Relaxed structures: TiVSi4

Films of TiVSi4 with (001) faces were cut to different thicknesses. Each has the bulk's composition, and bare surfaces. Indices refer to the conventional cell of the ordered crystal (C2/m). The in-plane lattice was held at the bulk's, and all atoms relaxed.

TiVSi4 (C2/m), relaxed in PBEsol:
{"group": "C2/m", "cell": {"a": 13.077, "b": 3.453, "c": 7.075, "beta": 90.02}, "sites": [["Si", "4i", 0.0604, 0.5, 0.63], ["Si", "4i", 0.0632, 0.5, 0.1204], ["Si", "4i", 0.2482, 0, 0.6263], ["Si", "4i", 0.2498, 0, 0.1245], ["Ti", "4i", 0.1018, 0, 0.3732], ["V", "4i", 0.1061, 0, 0.8787]]}

TiVSi4 (C2/m), relaxed in r2SCAN+rVV10:
{"group": "C2/m", "cell": {"a": 13.158, "b": 3.455, "c": 7.08, "beta": 90.01}, "sites": [["Si", "4i", 0.0591, 0.5, 0.3699], ["Si", "4i", 0.0622, 0.5, 0.8797], ["Si", "4i", 0.2483, 0, 0.3737], ["Si", "4i", 0.2497, 0, 0.8755], ["Ti", "4i", 0.1022, 0, 0.6267], ["V", "4i", 0.1067, 0, 0.1214]]}

The (001) surface of TiVSi4 (C2/m), 7.1 Å film, relaxed in r2SCAN:
12
Lattice="3.4602 0 0 -1.7301 6.6028 0 0 0 18.2884" pbc="T T F"
Si 0 5.843 6.415
Si 1.73 3.437 6.485
Ti 0 1.38 6.571
Si 0 3.348 8.227
Si 1.73 0.753 8.254
V 1.73 5.26 8.333
V 0 1.347 9.956
Si 0 5.854 10.034
Si 1.73 3.259 10.062
Ti 1.73 5.228 11.717
Si 0 3.17 11.803
Si 1.73 0.765 11.873

The (001) surface of TiVSi4 (C2/m), 7.1 Å film, relaxed in PBEsol:
12
Lattice="3.4525 0 0 -1.7263 6.5384 0 0 0 18.2884" pbc="T T F"
Si 0 5.755 6.424
Si 1.726 3.42 6.481
Ti 0 1.356 6.572
Si 0 3.311 8.232
Si 1.726 0.763 8.252
V 1.726 5.216 8.339
V 0 1.328 9.95
Si 0 5.781 10.036
Si 1.726 3.232 10.057
Ti 1.726 5.188 11.716
Si 0 3.123 11.807
Si 1.726 0.789 11.865

The (001) surface of TiVSi4 (C2/m), 7.1 Å film, relaxed in r2SCAN+rVV10:
12
Lattice="3.455 0 0 -1.7275 6.5793 0 0 0 18.2884" pbc="T T F"
Si 0 5.81 6.416
Si 1.728 3.433 6.483
Ti 0 1.374 6.569
Si 0 3.336 8.229
Si 1.728 0.75 8.252
V 1.728 5.244 8.336
V 0 1.341 9.952
Si 0 5.834 10.037
Si 1.728 3.248 10.06
Ti 1.728 5.211 11.72
Si 0 3.152 11.805
Si 1.728 0.774 11.873

The (001) surface of TiVSi4 (C2/m), 14.2 Å film, relaxed in r2SCAN:
24
Lattice="3.4602 0 0 -1.7301 6.6028 0 0 0 25.3637" pbc="T T F"
Si 0 5.847 6.408
Si 1.73 3.44 6.457
Ti 0 1.387 6.596
Si 0 3.362 8.193
Si 1.73 0.753 8.272
V 1.73 5.264 8.337
V 0 1.404 9.998
Si 1.73 3.29 9.992
Si 0 5.779 10.011
Si 1.73 0.78 11.758
Si 0 3.284 11.775
Ti 1.73 5.259 11.788
Ti 0 1.352 13.576
Si 1.73 3.326 13.589
Si 0 5.83 13.606
Si 1.73 0.832 15.353
Si 0 3.32 15.372
V 1.73 5.206 15.366
V 0 1.346 17.027
Si 0 5.857 17.092
Si 1.73 3.248 17.171
Ti 1.73 5.224 18.768
Si 0 3.17 18.907
Si 1.73 0.763 18.955

The (001) surface of TiVSi4 (C2/m), 14.2 Å film, relaxed in PBEsol:
24
Lattice="3.4525 0 0 -1.7263 6.5384 0 0 0 25.3637" pbc="T T F"
Si 0 5.762 6.423
Si 1.726 3.422 6.46
Ti 0 1.361 6.603
Si 0 3.323 8.203
Si 1.726 0.766 8.278
V 1.726 5.22 8.35
V 0 1.382 10.005
Si 1.726 3.258 9.994
Si 0 5.71 10.018
Si 1.726 0.793 11.762
Si 0 3.25 11.777
Ti 1.726 5.215 11.787
Ti 0 1.331 13.576
Si 1.726 3.295 13.587
Si 0 5.752 13.602
Si 1.726 0.836 15.345
Si 0 3.287 15.369
V 1.726 5.164 15.358
V 0 1.326 17.014
Si 0 5.78 17.086
Si 1.726 3.223 17.161
Ti 1.726 5.184 18.76
Si 1.726 0.784 18.941
Si 0 3.124 18.904

The (001) surface of TiVSi4 (C2/m), 14.2 Å film, relaxed in r2SCAN+rVV10:
24
Lattice="3.455 0 0 -1.7275 6.5793 0 0 0 25.3637" pbc="T T F"
Si 0 5.816 6.411
Si 1.728 3.434 6.458
Ti 0 1.379 6.595
Si 0 3.348 8.197
Si 1.728 0.752 8.273
V 1.728 5.247 8.341
V 0 1.396 10
Si 1.728 3.278 9.994
Si 0 5.757 10.014
Si 1.728 0.782 11.759
Si 0 3.272 11.776
Ti 1.728 5.242 11.788
Ti 0 1.344 13.576
Si 1.728 3.315 13.587
Si 0 5.805 13.604
Si 1.728 0.829 15.35
Si 0 3.308 15.37
V 1.728 5.191 15.363
V 0 1.339 17.022
Si 0 5.835 17.091
Si 1.728 3.239 17.167
Ti 1.728 5.207 18.768
Si 0 3.153 18.906
Si 1.728 0.77 18.953

The (001) surface of TiVSi4 (C2/m), 21.2 Å film, relaxed in r2SCAN:
36
Lattice="3.4602 0 0 -1.7301 6.6028 0 0 0 32.4389" pbc="T T F"
Si 1.73 3.446 6.45
Si 0 5.849 6.403
Ti 0 1.389 6.59
Si 0 3.365 8.185
Si 1.73 0.755 8.267
V 1.73 5.266 8.333
V 0 1.409 9.991
Si 1.73 3.295 9.983
Si 0 5.784 10.008
Si 1.73 0.79 11.752
Si 0 3.283 11.765
Ti 1.73 5.261 11.789
Ti 0 1.357 13.578
Si 1.73 3.322 13.569
Si 0 5.842 13.598
Si 0 3.303 15.337
Si 1.73 0.829 15.371
V 1.73 5.195 15.356
V 0 1.417 17.082
Si 1.73 3.31 17.102
Si 0 5.784 17.068
Si 1.73 0.77 18.84
Si 0 3.29 18.87
Ti 1.73 5.255 18.861
Ti 0 1.352 20.65
Si 1.73 3.33 20.674
Si 0 5.822 20.686
Si 1.73 0.828 22.431
V 1.73 5.203 22.448
Si 0 3.318 22.456
V 0 1.346 24.106
Si 0 5.857 24.172
Si 1.73 3.247 24.254
Ti 1.73 5.224 25.848
Si 1.73 0.764 26.036
Si 0 3.167 25.989

The (001) surface of TiVSi4 (C2/m), 21.2 Å film, relaxed in PBEsol:
36
Lattice="3.4525 0 0 -1.7263 6.5384 0 0 0 32.4389" pbc="T T F"
Si 0 5.762 6.424
Si 1.726 3.423 6.459
Ti 0 1.362 6.604
Si 0 3.325 8.202
Si 1.726 0.765 8.278
V 1.726 5.221 8.351
V 0 1.385 10.004
Si 1.726 3.261 9.992
Si 0 5.713 10.022
Si 1.726 0.801 11.763
Si 0 3.247 11.773
Ti 1.726 5.215 11.795
Ti 0 1.335 13.585
Si 1.726 3.29 13.573
Si 0 5.763 13.602
Si 0 3.271 15.338
Si 1.726 0.834 15.371
V 1.726 5.155 15.359
V 0 1.393 17.08
Si 1.726 3.277 17.101
Si 0 5.714 17.068
Si 1.726 0.785 18.837
Si 0 3.258 18.866
Ti 1.726 5.213 18.854
Ti 0 1.333 20.644
Si 1.726 3.301 20.666
Si 0 5.747 20.676
Si 1.726 0.835 22.417
Si 0 3.287 22.447
V 1.726 5.163 22.435
V 0 1.328 24.088
Si 1.726 3.223 24.237
Si 0 5.783 24.161
Ti 1.726 5.187 25.835
Si 1.726 0.786 26.015
Si 0 3.125 25.98

The (001) surface of TiVSi4 (C2/m), 21.2 Å film, relaxed in r2SCAN+rVV10:
36
Lattice="3.455 0 0 -1.7275 6.5793 0 0 0 32.4389" pbc="T T F"
Si 0 5.819 6.409
Si 1.728 3.439 6.454
Ti 0 1.382 6.593
Si 0 3.352 8.193
Si 1.728 0.754 8.271
V 1.728 5.25 8.341
V 0 1.401 9.997
Si 1.728 3.283 9.988
Si 0 5.763 10.014
Si 1.728 0.792 11.757
Si 0 3.27 11.769
Ti 1.728 5.244 11.793
Ti 0 1.35 13.581
Si 1.728 3.311 13.571
Si 0 5.817 13.6
Si 0 3.291 15.338
Si 1.728 0.827 15.371
V 1.728 5.181 15.357
V 0 1.409 17.082
Si 1.728 3.298 17.101
Si 0 5.762 17.068
Si 1.728 0.772 18.839
Si 0 3.278 18.868
Ti 1.728 5.24 18.858
Ti 0 1.345 20.646
Si 1.728 3.319 20.67
Si 0 5.797 20.682
Si 1.728 0.826 22.425
V 1.728 5.188 22.442
Si 0 3.306 22.451
V 0 1.339 24.098
Si 1.728 3.237 24.246
Si 0 5.835 24.168
Ti 1.728 5.208 25.846
Si 1.728 0.77 26.03
Si 0 3.15 25.985
